Relaxed structures from a DFT study of Y on Sn's site in SnO2 (P42/mnm)

They can include metastable forms, forms that only their symmetry keeps from distorting, and reference structures, such as a clean host or a free molecule. Many lattices were held, and may come from another functional.

A supercell with the defect (48 O, 23 Sn and 1 Y atoms, charge -1), relaxed in r2SCAN:
72
Lattice="9.5296 0 0 0 9.5296 0 0 0 9.6208" pbc="T T T"
Y -0.001 0.001 0
Sn 4.765 0 0
O 1.542 1.541 0
O 6.233 1.45 0
O 3.342 3.342 0
O 8.079 3.296 0
Sn 0 4.765 0
Sn 4.765 4.765 0
O 1.451 6.233 0
O 6.187 6.187 0
O 7.988 7.988 0
O 3.296 8.079 0
O 3.853 0.932 1.608
Sn 2.404 2.404 1.603
Sn 7.143 2.386 1.621
O 5.69 3.839 1.61
O 0.932 3.853 1.608
O 3.839 5.69 1.61
O 8.597 5.677 1.608
Sn 2.386 7.143 1.621
Sn 7.126 7.125 1.603
O 5.677 8.597 1.608
O 8.56 0.969 1.735
O 0.969 8.56 1.735
Sn 0 0 3.222
Sn 4.765 0 3.211
O 1.47 1.469 3.206
O 6.177 1.488 3.225
O 3.313 3.313 3.215
O 8.041 3.352 3.225
Sn 0 4.765 3.211
Sn 4.765 4.765 3.211
O 1.488 6.177 3.225
O 6.216 6.216 3.215
O 3.352 8.041 3.225
O 8.06 8.06 3.206
O 3.822 0.911 4.81
O 8.599 0.93 4.81
Sn 2.377 2.377 4.81
Sn 7.144 2.386 4.81
O 0.911 3.822 4.81
O 5.685 3.844 4.811
O 3.844 5.685 4.81
O 8.619 5.707 4.81
Sn 2.386 7.144 4.81
Sn 7.153 7.153 4.81
O 0.93 8.599 4.81
O 5.708 8.618 4.81
Sn 0 0 6.399
Sn 4.765 0 6.41
O 1.469 1.47 6.415
O 6.177 1.489 6.396
O 3.313 3.313 6.406
O 8.041 3.352 6.396
Sn 0 4.765 6.41
Sn 4.765 4.765 6.41
O 1.489 6.177 6.396
O 6.216 6.216 6.406
O 3.352 8.041 6.396
O 8.06 8.06 6.415
O 8.56 0.969 7.885
O 0.969 8.56 7.886
O 3.853 0.932 8.013
Sn 2.404 2.404 8.018
Sn 7.143 2.386 7.999
O 5.69 3.839 8.011
O 0.933 3.853 8.013
O 3.839 5.69 8.011
O 8.597 5.677 8.013
Sn 2.385 7.144 8
Sn 7.126 7.126 8.018
O 5.677 8.597 8.013

A supercell with the defect (128 O, 63 Sn and 1 Y atoms, charge -1), relaxed in r2SCAN:
192
Lattice="-9.5296 -9.5296 0 9.5296 -9.5296 0 0 -9.5296 12.8278" pbc="T T T"
O -1.45 -15.765 0
Sn 0.001 -14.304 0
O -3.308 -12.838 0
O 1.455 -12.836 0
O -6.236 -10.979 0
O -1.456 -10.985 0
O 3.306 -10.984 0
Sn -4.774 -9.528 0
Sn 0 -9.53 0
Sn 4.774 -9.531 0
O -3.306 -8.075 0
O 1.456 -8.074 0
O 6.236 -8.08 0
O -7.987 -7.987 0
O -6.187 -6.187 0
O -1.455 -6.223 0
O 3.308 -6.221 0
Sn -4.765 -4.765 0
Sn -0.001 -4.755 0
Sn 4.765 -4.765 0
O -3.342 -3.342 0
O 1.45 -3.294 0
O -1.543 -1.543 0
Y 0 0 0
Sn -2.383 -16.676 1.624
Sn 2.404 -16.656 1.605
O -3.842 -15.218 1.603
O 0.932 -15.202 1.614
O -5.688 -13.37 1.603
O -0.927 -13.366 1.599
O 3.836 -13.366 1.614
Sn -7.147 -11.912 1.623
Sn -2.383 -11.913 1.602
Sn 2.384 -11.914 1.603
Sn 7.126 -11.933 1.606
O -3.836 -10.457 1.599
O 0.925 -10.455 1.601
O 5.672 -10.461 1.614
O -5.672 -8.598 1.614
O -0.925 -8.604 1.601
O 3.836 -8.603 1.6
Sn -2.384 -7.146 1.603
Sn 2.383 -7.147 1.602
O -3.836 -5.694 1.614
O 0.927 -5.693 1.6
O -0.932 -3.857 1.614
O -0.967 -18.092 1.746
O -8.563 -10.497 1.746
Sn 0 -19.059 3.237
O -3.355 -17.569 3.23
O 1.47 -17.589 3.216
O -1.491 -15.704 3.23
O 3.315 -15.744 3.216
Sn -4.765 -14.294 3.211
Sn -0.005 -14.289 3.21
Sn 4.765 -14.294 3.208
O -8.039 -12.885 3.23
O -3.307 -12.837 3.209
O 1.452 -12.831 3.208
O 6.215 -12.845 3.216
O -6.175 -11.02 3.23
O -1.457 -10.987 3.205
O 3.301 -10.981 3.208
O 8.059 -10.999 3.216
Sn -4.76 -9.535 3.21
Sn 0 -9.53 3.201
Sn 4.76 -9.525 3.21
O -3.301 -8.078 3.208
O 1.457 -8.073 3.205
O -1.452 -6.228 3.208
O 3.307 -6.222 3.209
Sn 0.005 -4.77 3.21
O 0.929 -19.988 4.841
O -0.929 -18.13 4.841
O 3.843 -18.135 4.812
Sn -2.385 -16.674 4.816
Sn 2.38 -16.679 4.811
O -3.844 -15.216 4.819
O 0.924 -15.216 4.813
O 5.691 -15.221 4.81
O -5.686 -13.373 4.82
O -0.919 -13.356 4.816
O 3.839 -13.368 4.81
O 8.606 -13.372 4.813
Sn -7.145 -11.914 4.816
Sn -2.382 -11.912 4.811
Sn 2.383 -11.912 4.809
Sn 7.15 -11.91 4.811
O 0.925 -10.455 4.801
O 5.686 -10.454 4.813
O -3.827 -10.448 4.816
O -0.925 -8.604 4.801
O 3.827 -8.611 4.816
Sn -2.382 -7.147 4.809
Sn 2.382 -7.147 4.811
O 0.918 -5.703 4.816
O -1.457 -20.516 6.418
Sn 0 -19.059 6.428
O -3.312 -17.598 6.419
O 1.457 -17.602 6.418
O 6.217 -17.598 6.409
O -6.223 -15.752 6.416
O 3.306 -15.752 6.411
O -1.461 -15.747 6.419
O 8.068 -15.747 6.409
Sn -4.765 -14.294 6.418
Sn 0 -14.294 6.414
Sn 4.765 -14.295 6.41
O -8.068 -12.842 6.419
O -3.306 -12.836 6.417
O 1.461 -12.842 6.409
O 6.223 -12.837 6.411
O -6.217 -10.99 6.419
O -1.457 -10.987 6.41
O 3.312 -10.991 6.409
Sn -4.765 -9.53 6.414
Sn 0 -9.53 6.4
Sn 4.765 -9.53 6.414
O 1.457 -8.073 6.409
Sn 0 -4.765 6.414
O -0.918 -22.886 8.012
Sn -2.382 -21.442 8.016
Sn 2.382 -21.441 8.019
O -3.827 -19.978 8.012
O 0.925 -19.985 8.026
O -5.686 -18.135 8.015
O -0.925 -18.133 8.026
O 3.827 -18.14 8.012
Sn -7.15 -16.679 8.017
Sn -2.383 -16.676 8.019
Sn 2.382 -16.677 8.016
Sn 7.145 -16.674 8.012
O -8.606 -15.216 8.015
O -3.839 -15.22 8.017
O 0.919 -15.232 8.012
O 5.686 -15.216 8.008
O -5.691 -13.368 8.017
O -0.924 -13.372 8.015
O 3.844 -13.373 8.008
Sn -2.38 -11.91 8.017
Sn 2.385 -11.915 8.012
O -3.843 -10.454 8.015
O 0.929 -10.459 7.986
O -0.929 -8.601 7.986
Sn -0.005 -23.819 9.618
O -3.307 -22.367 9.619
O 1.452 -22.36 9.619
O -1.457 -20.516 9.623
O 3.301 -20.511 9.62
Sn -4.759 -19.064 9.618
Sn 0 -19.059 9.627
Sn 4.76 -19.054 9.618
O -8.059 -17.589 9.612
O -3.301 -17.607 9.62
O 1.457 -17.602 9.623
O 6.175 -17.569 9.597
O -1.452 -15.758 9.62
O 3.307 -15.752 9.619
O -6.215 -15.744 9.611
O 8.039 -15.704 9.597
Sn -4.765 -14.294 9.62
Sn 0.005 -14.299 9.618
Sn 4.765 -14.295 9.616
O 1.491 -12.885 9.597
O -3.315 -12.844 9.612
O -1.47 -10.999 9.612
O 3.355 -11.02 9.597
Sn 0 -9.53 9.59
O 8.563 -18.092 11.082
O 0.967 -10.497 11.082
O 0.932 -24.732 11.213
O -0.927 -22.895 11.228
O 3.836 -22.895 11.214
Sn -2.383 -21.442 11.225
Sn 2.384 -21.443 11.225
O -3.836 -19.986 11.228
O 0.925 -19.985 11.227
O 5.672 -19.991 11.214
O -5.672 -18.127 11.213
O -0.925 -18.133 11.227
O 3.836 -18.132 11.228
Sn -7.126 -16.656 11.222
Sn -2.384 -16.675 11.225
Sn 2.383 -16.676 11.225
Sn 7.147 -16.676 11.204
O -3.836 -15.223 11.214
O 0.927 -15.223 11.228
O 5.688 -15.218 11.225
O -0.932 -13.386 11.214
O 3.842 -13.371 11.225
Sn -2.403 -11.933 11.223
Sn 2.383 -11.913 11.204

A supercell with the defect (48 O, 23 Sn and 1 Y atoms, charge -1), relaxed in HSE06:
72
Lattice="9.5124 0 0 0 9.5124 0 0 0 9.5805" pbc="T T T"
Y 0 0 0
Sn 4.756 0 0
O 6.222 1.449 0
O 1.54 1.54 0
O 3.336 3.336 0
O 8.063 3.29 0
Sn 0 4.756 0
Sn 4.756 4.756 0
O 1.449 6.222 0
O 6.176 6.176 0
O 7.973 7.972 0
O 3.29 8.063 0
O 3.847 0.93 1.601
Sn 2.4 2.4 1.596
Sn 7.132 2.381 1.615
O 0.93 3.847 1.601
O 5.68 3.833 1.604
O 3.833 5.68 1.604
O 8.582 5.665 1.601
Sn 2.381 7.132 1.615
Sn 7.113 7.113 1.596
O 5.665 8.583 1.601
O 8.545 0.967 1.728
O 0.967 8.545 1.728
Sn 0 0 3.208
Sn 4.756 0 3.197
O 1.469 1.468 3.193
O 6.169 1.485 3.212
O 3.306 3.306 3.201
O 8.028 3.344 3.212
Sn 0 4.756 3.197
Sn 4.756 4.756 3.197
O 1.485 6.169 3.212
O 6.206 6.206 3.201
O 3.343 8.028 3.212
O 8.044 8.044 3.193
O 3.818 0.91 4.79
O 8.585 0.927 4.79
Sn 2.373 2.373 4.79
Sn 7.131 2.381 4.79
O 0.91 3.818 4.79
O 5.674 3.838 4.79
O 3.838 5.674 4.79
O 8.602 5.695 4.79
Sn 2.381 7.131 4.79
Sn 7.14 7.14 4.79
O 0.927 8.585 4.79
O 5.695 8.602 4.79
Sn 0 0 6.373
Sn 4.756 0 6.383
O 1.468 1.469 6.388
O 6.169 1.485 6.369
O 3.306 3.306 6.38
O 8.028 3.343 6.369
Sn 0 4.756 6.383
Sn 4.756 4.756 6.383
O 1.485 6.169 6.369
O 6.206 6.206 6.379
O 3.344 8.028 6.369
O 8.044 8.044 6.388
O 8.545 0.967 7.852
O 0.967 8.545 7.853
O 3.847 0.93 7.98
Sn 2.4 2.4 7.984
Sn 7.132 2.381 7.966
O 0.93 3.847 7.98
O 5.68 3.833 7.977
O 3.833 5.68 7.977
O 8.583 5.665 7.979
Sn 2.381 7.132 7.966
Sn 7.113 7.113 7.984
O 5.666 8.583 7.98

A supercell with the defect (48 O, 23 Sn and 1 Y atoms, charge -1), relaxed in PBEsol:
72
Lattice="9.5435 0 0 0 9.5435 0 0 0 9.6478" pbc="T T T"
Y 0 0 0
Sn 4.772 0 0
O 1.54 1.54 0
O 6.245 1.454 0
O 3.345 3.345 0
O 8.09 3.298 0
Sn 0 4.772 0
Sn 4.772 4.772 0
O 1.454 6.245 0
O 6.199 6.199 0
O 8.004 8.004 0
O 3.298 8.09 0
O 3.859 0.931 1.612
Sn 2.407 2.407 1.606
Sn 7.156 2.387 1.626
O 5.698 3.846 1.614
O 0.931 3.859 1.612
O 3.846 5.698 1.614
O 8.612 5.685 1.612
Sn 7.137 7.137 1.606
Sn 2.387 7.156 1.626
O 5.684 8.612 1.612
O 8.578 0.965 1.729
O 0.966 8.578 1.729
Sn 0 0 3.229
Sn 4.772 0 3.219
O 1.473 1.473 3.213
O 6.187 1.493 3.233
O 3.316 3.315 3.224
O 8.05 3.356 3.233
Sn 0 4.772 3.219
Sn 4.772 4.772 3.219
O 1.493 6.188 3.234
O 6.228 6.228 3.224
O 3.356 8.05 3.234
O 8.071 8.071 3.213
O 3.828 0.909 4.824
O 8.614 0.93 4.824
Sn 2.38 2.38 4.824
Sn 7.154 2.389 4.824
O 0.909 3.828 4.824
O 5.692 3.852 4.824
O 3.852 5.692 4.824
O 8.635 5.716 4.824
Sn 2.389 7.154 4.824
Sn 7.164 7.164 4.824
O 0.93 8.614 4.824
O 5.716 8.635 4.824
Sn 0 0 6.419
Sn 4.772 0 6.428
O 1.473 1.473 6.434
O 6.188 1.493 6.414
O 3.315 3.316 6.424
O 8.05 3.356 6.414
Sn 0 4.772 6.428
Sn 4.772 4.772 6.429
O 1.493 6.187 6.414
O 6.228 6.228 6.424
O 3.356 8.05 6.414
O 8.071 8.071 6.434
O 8.578 0.966 7.919
O 0.965 8.578 7.919
O 3.859 0.931 8.036
Sn 2.407 2.407 8.042
Sn 7.156 2.387 8.022
O 5.698 3.846 8.034
O 0.931 3.859 8.036
O 3.846 5.698 8.034
O 8.612 5.684 8.036
Sn 7.137 7.137 8.042
Sn 2.387 7.156 8.022
O 5.685 8.612 8.036
